Relaxed structures: NaSr3BiO6

In NaSr3BiO6, a fraction x of the Bi atoms was replaced by Sb. Every composition used one cell of 22 atoms with 2 of these sites, and the atoms and the lattice relaxed.

NaSr3SbO6 (R-3c), relaxed in PBE (GPAW):
{"group": "R-3c", "cell": {"a": 9.876, "c": 11.722}, "sites": [["Na", "6a", 0, 0, 0.25], ["O", "36f", 0.0267, 0.1801, 0.4006], ["Sb", "6b", 0, 0, 0], ["Sr", "18e", 0, 0.3498, 0.25]]}
